Relaxed structures: ZrTaN2

Films of ZrTaN2 with (010) faces were cut to different thicknesses. Each has the bulk's composition, and bare surfaces. Indices refer to the conventional cell of the ordered crystal (C2/m). On the hexagonal axes of the simpler crystal in which Zr and Ta aren't told apart, (010) is of the type {11-20}. The in-plane lattice was held at the bulk's, and all atoms relaxed.

The (010) surface of ZrTaN2 (C2/m), 4.6 Å film, relaxed in PBEsol (VASP):
24
Lattice="10.9536 0.0002 0 -0.0149 5.2991 0 0 0 16.0488" pbc="T T F"
Zr 9.563 1.095 6.521
N 5.469 2.65 6.521
Zr 1.376 4.204 6.521
N -0.007 2.65 6.648
N 2.684 2.562 6.585
N 8.255 2.737 6.585
Ta 4.123 1.197 6.669
Ta 6.815 4.102 6.669
N 0 0 8.024
N 5.477 0 8.024
N 2.707 0.068 8.024
Zr 6.887 1.628 8.024
Ta 1.331 1.703 8.024
Ta 9.607 3.596 8.024
Zr 4.052 3.671 8.024
N 8.232 5.232 8.024
Ta 4.123 1.197 9.38
N -0.007 2.65 9.401
Ta 6.815 4.102 9.38
Zr 9.563 1.095 9.528
N 2.684 2.562 9.464
N 5.469 2.65 9.528
N 8.255 2.737 9.464
Zr 1.376 4.204 9.528

The (010) surface of ZrTaN2 (C2/m), 6.1 Å film, relaxed in PBEsol (VASP):
32
Lattice="10.9536 0.0002 0 -0.0149 5.2991 0 0 0 17.5733" pbc="T T F"
Zr 9.555 1.135 6.441
Zr 1.383 4.165 6.441
N 2.719 2.548 6.58
N -0.007 2.65 6.597
N 5.469 2.65 6.627
N 8.22 2.752 6.58
Ta 4.135 1.145 6.725
Ta 6.804 4.154 6.725
N 0 0 7.833
N 2.749 0.06 7.952
Ta 1.341 1.695 7.958
Ta 9.598 3.605 7.958
N 8.19 5.239 7.952
N 5.477 0 8.077
Zr 6.866 1.709 8.067
Zr 4.072 3.59 8.067
Zr 9.557 0.941 9.506
N -0.007 2.65 9.497
Zr 1.382 4.358 9.506
Ta 4.128 0.955 9.615
N 2.72 2.59 9.621
N 8.219 2.71 9.621
Ta 6.81 4.344 9.615
N 5.469 2.65 9.74
Ta 1.335 1.504 10.848
Ta 9.604 3.795 10.848
N 0 0 10.946
N 5.477 0 10.976
N 2.751 0.102 10.993
N 8.188 5.197 10.993
Zr 6.868 1.515 11.132
Zr 4.071 3.784 11.132

The (010) surface of ZrTaN2 (C2/m), 7.6 Å film, relaxed in PBEsol (VASP):
40
Lattice="10.9536 0.0002 0 -0.0149 5.2991 0 0 0 19.0977" pbc="T T F"
Zr 9.588 1.109 6.474
N 5.469 2.65 6.544
Zr 1.35 4.19 6.474
N 2.682 2.548 6.566
N 8.256 2.751 6.566
Ta 4.101 1.16 6.666
N -0.007 2.65 6.688
Ta 6.838 4.139 6.666
N 0 0 7.922
N 5.477 0 7.988
N 2.768 0.089 7.977
Ta 1.35 1.717 8.039
Zr 6.869 1.706 7.998
Zr 4.07 3.593 7.998
Ta 9.588 3.583 8.039
N 8.171 5.21 7.977
Ta 4.136 0.935 9.549
Zr 9.566 0.882 9.549
N -0.007 2.65 9.549
N 2.714 2.575 9.549
N 5.469 2.65 9.549
N 8.225 2.724 9.549
Zr 1.373 4.418 9.549
Ta 6.802 4.364 9.549
N 5.477 0 11.11
N 2.768 0.089 11.121
Ta 1.35 1.717 11.059
Zr 6.869 1.706 11.099
Zr 4.07 3.593 11.099
Ta 9.588 3.583 11.059
N 8.171 5.21 11.121
N 0 0 11.176
Ta 4.101 1.16 12.431
N -0.007 2.65 12.41
Ta 6.838 4.139 12.431
N 2.682 2.548 12.532
N 8.256 2.751 12.532
Zr 9.588 1.109 12.623
N 5.469 2.65 12.553
Zr 1.35 4.19 12.623
